Relaxed structures: CsSnI2Br

The Br and I atoms of CsSnI2Br were arranged in different patterns on the sites that they share. All patterns used one cell of 10 atoms with 6 of these sites, and the atoms and the lattice relaxed.

CsSnI2Br (P4/mmm), P4/mmm order, relaxed in r2SCAN (VASP):
{"group": "P4/mmm", "cell": {"a": 6.241, "c": 5.81}, "sites": [["Br", "1b", 0, 0, 0.5], ["Cs", "1d", 0.5, 0.5, 0.5], ["I", "2f", 0, 0.5, 0], ["Sn", "1a", 0, 0, 0]]}

CsSnI2Br (Imma), Imma order, unstable to distortion according to a learned potential, relaxed in r2SCAN (VASP):
{"group": "Imma", "cell": {"a": 8.539, "b": 12.467, "c": 8.507}, "sites": [["Br", "4d", 0.25, 0.25, 0.75], ["Cs", "4b", 0, 0, 0.5], ["I", "4a", 0, 0, 0], ["I", "4c", 0.25, 0.25, 0.25], ["Sn", "4e", 0, 0.25, 0.9849]]}
